Relaxed structures: Ta2WMoSi8

The amount of Nb in Ta2WMoSi8 was varied, by putting it in place of one Ta atom (site 1 of 2) in cells of 36 and 24 atoms. In each cell the atoms and the lattice relaxed.

Ta2WMoSi8 (Cmm2), relaxed in r2SCAN (VASP):
{"group": "Cmm2", "cell": {"a": 4.594, "b": 7.962, "c": 9.159}, "sites": [["Mo", "2a", 0, 0, 0.0019], ["Si", "4e", 0, 0.1661, 0.2479], ["Si", "4e", 0, 0.1667, 0.7527], ["Si", "4e", 0, 0.3331, 0.4978], ["Si", "4e", 0, 0.3341, 0.0015], ["Ta", "2a", 0, 0, 0.5], ["Ta", "2b", 0, 0.5, 0.7497], ["W", "2b", 0, 0.5, 0.2485]]}

Ta2WMoSi8 (Cmm2), relaxed in PBEsol (VASP):
{"group": "Cmm2", "cell": {"a": 4.577, "b": 7.969, "c": 9.127}, "sites": [["Mo", "2a", 0, 0, 0.0019], ["Si", "4e", 0, 0.1662, 0.248], ["Si", "4e", 0, 0.1668, 0.7526], ["Si", "4e", 0, 0.3329, 0.4981], ["Si", "4e", 0, 0.3339, 0.0013], ["Ta", "2a", 0, 0, 0.4999], ["Ta", "2b", 0, 0.5, 0.7499], ["W", "2b", 0, 0.5, 0.2485]]}

Ta2WMoSi8 (Cmm2), relaxed in optB88-vdW (CP2K):
{"group": "Cmm2", "cell": {"a": 4.644, "b": 8.043, "c": 9.258}, "sites": [["Mo", "2a", 0, 0, 0.0021], ["Si", "4e", 0, 0.1655, 0.2478], ["Si", "4e", 0, 0.1657, 0.7527], ["Si", "4e", 0, 0.3341, 0.4979], ["Si", "4e", 0, 0.3348, 0.0015], ["Ta", "2a", 0, 0, 0.4997], ["Ta", "2b", 0, 0.5, 0.7499], ["W", "2b", 0, 0.5, 0.2485]]}

Nb substituting for Ta (site 1 of 2) in Ta2WMoSi8 (Cmm2), 16.7% Nb, relaxed in r2SCAN (VASP):
{"group": "Cmm2", "cell": {"a": 7.971, "b": 13.77, "c": 9.159}, "sites": [["Mo", "2a", 0, 0, 0.998], ["Mo", "4e", 0, 0.3332, 0.9978], ["Nb", "2b", 0, 0.5, 0.2498], ["Si", "4d", 0.1658, 0.5, 0.9987], ["Si", "4d", 0.1662, 0, 0.7521], ["Si", "4d", 0.1665, 0, 0.2473], ["Si", "4d", 0.1666, 0.5, 0.5019], ["Si", "8f", 0.1659, 0.1666, 0.9986], ["Si", "8f", 0.1661, 0.3333, 0.7521], ["Si", "8f", 0.1667, 0.3335, 0.2473], ["Si", "8f", 0.1669, 0.1666, 0.5022], ["Ta", "2a", 0, 0, 0.5002], ["Ta", "4e", 0, 0.1667, 0.2503], ["Ta", "4e", 0, 0.3331, 0.5004], ["W", "2b", 0, 0.5, 0.7515], ["W", "4e", 0, 0.1666, 0.7514]]}

Nb substituting for Ta (site 1 of 2) in Ta2WMoSi8 (Cmm2), 16.7% Nb, relaxed in PBEsol (VASP):
{"group": "Cmm2", "cell": {"a": 7.977, "b": 13.717, "c": 9.126}, "sites": [["Mo", "2a", 0, 0, 0.998], ["Mo", "4e", 0, 0.3332, 0.9978], ["Nb", "2b", 0, 0.5, 0.2496], ["Si", "4d", 0.166, 0.5, 0.999], ["Si", "4d", 0.1664, 0, 0.752], ["Si", "4d", 0.1667, 0, 0.2474], ["Si", "4d", 0.1668, 0.5, 0.5015], ["Si", "8f", 0.1662, 0.1666, 0.9988], ["Si", "8f", 0.1662, 0.3333, 0.752], ["Si", "8f", 0.1667, 0.3336, 0.2474], ["Si", "8f", 0.1671, 0.1666, 0.502], ["Ta", "2a", 0, 0, 0.5003], ["Ta", "4e", 0, 0.1667, 0.2501], ["Ta", "4e", 0, 0.3332, 0.5006], ["W", "2b", 0, 0.5, 0.7515], ["W", "4e", 0, 0.1666, 0.7515]]}

Nb substituting for Ta (site 1 of 2) in Ta2WMoSi8 (Cmm2), 25% Nb, relaxed in r2SCAN (VASP):
24
Lattice="-4.5933 0 0 -2.2967 3.9835 0 0 0 -18.3195" pbc="T T T"
Si -4.593 1.326 -16.054
Si -2.297 2.658 -16.054
Nb -2.297 0 -16.03
Ta 0 0 -13.731
Si -2.297 1.329 -13.724
Si -4.593 2.655 -13.724
W -2.297 0 -11.433
Si -4.593 1.324 -11.431
Si -2.297 2.66 -11.431
Mo 0 0 -9.175
Si -2.297 1.322 -9.174
Si -4.593 2.662 -9.174
Ta -2.297 0 -6.865
Si -4.593 1.328 -6.895
Si -2.297 2.655 -6.895
Ta 0 0 -4.581
Si -2.297 1.33 -4.559
Si -4.593 2.654 -4.559
W -2.297 0 -2.282
Si -4.593 1.323 -2.269
Si -2.297 2.66 -2.269
Mo 0 0 -0.024
Si -2.297 1.321 -0.011
Si -4.593 2.662 -0.011

Nb substituting for Ta (site 1 of 2) in Ta2WMoSi8 (Cmm2), 25% Nb, relaxed in PBEsol (VASP):
24
Lattice="-4.5753 0 0 -2.2877 3.9867 0 0 0 -18.2532" pbc="T T T"
Nb -2.288 0 -15.973
Si -4.575 1.328 -15.995
Si -2.288 2.659 -15.995
Ta 0 0 -13.682
Si -2.288 1.331 -13.678
Si -4.575 2.656 -13.678
W -2.288 0 -11.392
Si -4.575 1.326 -11.391
Si -2.288 2.661 -11.391
Mo 0 0 -9.142
Si -2.288 1.325 -9.139
Si -4.575 2.662 -9.139
Si -4.575 1.33 -6.869
Si -2.288 2.657 -6.869
Ta -2.288 0 -6.842
Ta 0 0 -4.563
Si -2.288 1.332 -4.544
Si -4.575 2.655 -4.544
W -2.288 0 -2.273
Si -4.575 1.326 -2.261
Si -2.288 2.661 -2.261
Mo 0 0 -0.022
Si -2.288 1.324 -0.008
Si -4.575 2.663 -0.008

Nb substituting for Ta (site 1 of 2) in Ta2WMoSi8 (Cmm2), 25% Nb, relaxed in optB88-vdW (CP2K):
24
Lattice="-4.6438 0 0 -2.3219 4.0239 0 0 0 -18.5212" pbc="T T T"
Nb -2.322 0 -16.209
Si -4.644 1.331 -16.231
Si -2.322 2.693 -16.231
Ta 0 0 -13.879
Si -2.322 1.335 -13.875
Si -4.644 2.689 -13.875
W -2.322 0 -11.557
Si -4.644 1.332 -11.556
Si -2.322 2.692 -11.556
Mo 0 0 -9.277
Si -2.322 1.33 -9.274
Si -4.644 2.694 -9.274
Si -4.644 1.334 -6.971
Si -2.322 2.69 -6.971
Ta -2.322 0 -6.943
Ta 0 0 -4.629
Si -2.322 1.336 -4.609
Si -4.644 2.688 -4.609
W -2.322 0 -2.308
Si -4.644 1.332 -2.293
Si -2.322 2.692 -2.293
Mo 0 0 -0.026
Si -2.322 1.329 -0.011
Si -4.644 2.694 -0.011
